Relaxed structures: HfZrO4

One point defect at a time was put into HfZrO4: Zr-on-Hf antisite; Cu interstitial. The perfect cell has 24 atoms. Its lattice was held, and the atoms relaxed.

HfZrO4 (I41md), relaxed in r2SCAN+D3(BJ):
{"group": "I4_1md", "cell": {"a": 7.157, "c": 10.379}, "sites": [["Hf", "8b", 0, 0.2498, 0.0004], ["O", "4a", 0, 0, 0.1506], ["O", "4a", 0, 0, 0.4009], ["O", "4a", 0, 0, 0.6524], ["O", "4a", 0, 0, 0.9021], ["O", "16c", 0.2482, 0.2489, 0.8503], ["Zr", "8b", 0, 0.2502, 0.5014]]}

A neutral Zr-on-Hf antisite in HfZrO4 (I41md), 24-atom cell, relaxed in HSE06:
24
Lattice="7.1779 0 0 0 7.1779 0 3.5889 -3.5889 5.1946" pbc="T T T"
Zr 3.589 1.794 0.009
Zr 7.178 1.794 0.005
Zr 3.589 5.383 0.013
Hf 7.178 5.383 0.009
O 1.794 1.804 1.041
O 5.384 1.804 1.041
O 1.791 5.374 1.037
O 5.387 5.374 1.037
O 3.589 -0.003 1.576
O 7.178 -0.006 1.574
O 3.589 3.592 1.582
O 7.178 3.595 1.581
Zr 5.383 0 2.61
Zr 8.972 0 2.61
Hf 5.383 3.589 2.603
Hf 8.972 3.589 2.603
O 5.38 -1.798 3.634
O 8.975 -1.798 3.634
O 5.377 1.798 3.635
O 8.979 1.798 3.635
O 3.589 0.003 4.177
O 7.178 0 4.173
O 3.589 3.586 4.175
O 7.178 3.589 4.171

A neutral Zr-on-Hf antisite in HfZrO4 (I41md), 24-atom cell, relaxed in PBEsol:
24
Lattice="7.1519 0 0 0 7.1519 0 3.5759 -3.5759 5.171" pbc="T T T"
Zr 3.576 1.787 0.009
Zr 7.152 1.787 0.005
Zr 3.576 5.365 0.013
Hf 7.152 5.365 0.009
O 1.78 5.353 1.048
O 5.372 5.353 1.048
O 1.79 1.799 1.054
O 5.362 1.799 1.054
O 7.152 -0.002 1.549
O 3.576 -0.008 1.55
O 3.576 3.585 1.562
O 7.152 3.577 1.561
Zr 5.364 0.001 2.599
Zr 8.939 0.001 2.599
Hf 5.364 3.576 2.591
Hf 8.94 3.576 2.591
O 5.355 -1.794 3.633
O 8.949 -1.794 3.633
O 5.362 1.794 3.635
O 8.941 1.794 3.635
O 3.576 0.008 4.143
O 7.152 -0.002 4.137
O 3.576 3.568 4.14
O 7.152 3.578 4.134

A neutral Zr-on-Hf antisite in HfZrO4 (I41md), 24-atom cell, relaxed in r2SCAN:
24
Lattice="7.1779 0 0 0 7.1779 0 3.589 -3.589 5.2149" pbc="T T T"
Zr 3.589 1.793 0.009
Zr 7.178 1.793 0.005
Zr 3.589 5.385 0.014
Hf 7.178 5.385 0.009
O 1.797 1.808 1.043
O 5.381 1.808 1.043
O 1.784 5.37 1.035
O 5.394 5.37 1.035
O 3.589 -0.01 1.584
O 7.178 -0.003 1.582
O 3.589 3.599 1.6
O 7.178 3.591 1.598
Zr 5.384 0.001 2.622
Zr 8.972 0.001 2.622
Hf 5.384 3.588 2.611
Hf 8.972 3.588 2.611
O 5.373 -1.803 3.641
O 8.983 -1.803 3.641
O 5.381 1.803 3.643
O 8.975 1.803 3.643
O 3.589 0.01 4.2
O 7.178 -0.002 4.192
O 3.589 3.579 4.198
O 7.178 3.592 4.19

A neutral Zr-on-Hf antisite in HfZrO4 (I41md), 24-atom cell, relaxed in r2SCAN+D3(BJ):
24
Lattice="7.1571 0 0 0 7.1571 0 3.5785 -3.5785 5.1896" pbc="T T T"
Zr 3.579 1.788 0.009
Zr 7.157 1.788 0.005
Zr 3.579 5.369 0.014
Hf 7.157 5.369 0.009
O 1.792 1.802 1.05
O 5.365 1.802 1.05
O 1.779 5.355 1.042
O 5.378 5.355 1.042
O 3.579 -0.01 1.565
O 7.157 -0.002 1.563
O 3.579 3.589 1.58
O 7.157 3.58 1.578
Zr 5.369 0.001 2.609
Zr 8.946 0.001 2.609
Hf 5.369 3.578 2.599
Hf 8.946 3.578 2.599
O 5.358 -1.797 3.636
O 8.957 -1.797 3.636
O 5.366 1.797 3.638
O 8.948 1.797 3.638
O 3.579 0.01 4.168
O 7.157 -0.003 4.16
O 3.579 3.568 4.165
O 7.157 3.581 4.157

A neutral Cu interstitial in HfZrO4 (I41md), 24-atom cell, spin-polarized, relaxed in HSE06:
25
Lattice="7.1779 0 0 0 7.1779 0 3.5889 -3.5889 5.1946" pbc="T T T"
Zr 3.589 1.774 0.022
Zr 3.589 5.39 0.102
O 1.76 1.721 1.011
O 5.417 1.721 1.011
O 1.833 5.266 1.062
O 5.345 5.266 1.062
O 7.178 -0.339 1.526
O 3.589 -0.011 1.537
O 3.589 3.499 1.572
O 7.178 3.595 1.589
Zr 5.398 0.027 2.594
Zr 8.958 0.027 2.594
Hf 1.864 3.714 2.617
Hf 5.314 3.714 2.617
Cu 7.178 1.88 2.67
O 5.41 -1.762 3.669
O 8.945 -1.762 3.669
O 5.244 1.867 3.65
O 9.112 1.867 3.65
O 3.589 0.006 4.141
O 3.589 3.69 4.131
O 7.178 0.012 4.221
O 7.178 3.562 4.163
Hf 3.589 -1.712 5.136
Hf 3.589 1.848 5.158

A neutral Cu interstitial in HfZrO4 (I41md), 24-atom cell, spin-polarized, relaxed in PBEsol:
25
Lattice="7.1519 0 0 0 7.1519 0 3.5759 -3.5759 5.171" pbc="T T T"
Zr 3.576 1.758 0.021
Zr 3.576 5.359 0.082
O 1.749 1.737 1.028
O 5.403 1.737 1.028
O 1.83 5.273 1.078
O 5.322 5.273 1.078
O 7.152 -0.302 1.503
O 3.576 0.01 1.519
O 3.576 3.485 1.544
O 7.152 3.62 1.565
Zr 5.372 0.017 2.585
Zr 8.932 0.017 2.585
Cu 7.152 1.893 2.639
Hf 1.862 3.69 2.602
Hf 5.29 3.69 2.602
O 5.396 -1.767 3.67
O 8.908 -1.767 3.67
O 5.21 1.846 3.652
O 9.094 1.846 3.652
O 3.576 -0.013 4.108
O 7.152 3.541 4.125
O 3.576 3.664 4.1
O 7.152 -0.002 4.181
Hf 3.576 -1.728 5.114
Hf 3.576 1.823 5.146

A neutral Cu interstitial in HfZrO4 (I41md), 24-atom cell, spin-polarized, relaxed in r2SCAN:
25
Lattice="7.1779 0 0 0 7.1779 0 3.589 -3.589 5.2149" pbc="T T T"
Zr 3.589 1.774 0.02
Zr 3.589 5.388 0.099
O 1.757 1.72 1.008
O 5.421 1.72 1.008
O 1.825 5.26 1.055
O 5.353 5.26 1.055
O 7.178 -0.333 1.532
O 3.589 -0.016 1.552
O 3.589 3.495 1.586
O 7.178 3.587 1.614
Zr 5.397 0.029 2.604
Zr 8.959 0.029 2.604
Hf 1.865 3.717 2.625
Hf 5.313 3.717 2.625
Cu 7.178 1.884 2.686
O 5.411 -1.764 3.675
O 8.945 -1.764 3.675
O 5.235 1.871 3.656
O 9.121 1.871 3.656
O 3.589 0.008 4.175
O 7.178 0.01 4.239
O 7.178 3.562 4.186
O 3.589 3.693 4.156
Hf 3.589 -1.714 5.162
Hf 3.589 1.857 5.175

A neutral Cu interstitial in HfZrO4 (I41md), 24-atom cell, spin-polarized, relaxed in r2SCAN+D3(BJ):
25
Lattice="7.1571 0 0 0 7.1571 0 3.5785 -3.5785 5.1896" pbc="T T T"
Zr 3.579 1.765 0.024
Zr 3.579 5.371 0.088
O 1.747 1.73 1.018
O 5.41 1.73 1.018
O 1.826 5.258 1.065
O 5.331 5.258 1.065
O 7.157 -0.322 1.519
O 3.579 0 1.529
O 3.579 3.484 1.57
O 7.157 3.598 1.588
Zr 5.378 0.022 2.593
Zr 8.936 0.022 2.593
Hf 1.86 3.698 2.613
Hf 5.297 3.698 2.613
Cu 7.157 1.875 2.654
O 5.392 -1.765 3.671
O 8.922 -1.765 3.671
O 5.223 1.859 3.653
O 9.091 1.859 3.653
O 3.579 0.002 4.137
O 7.157 3.551 4.148
O 3.579 3.672 4.13
O 7.157 0.004 4.209
Hf 3.579 -1.716 5.128
Hf 3.579 1.838 5.16
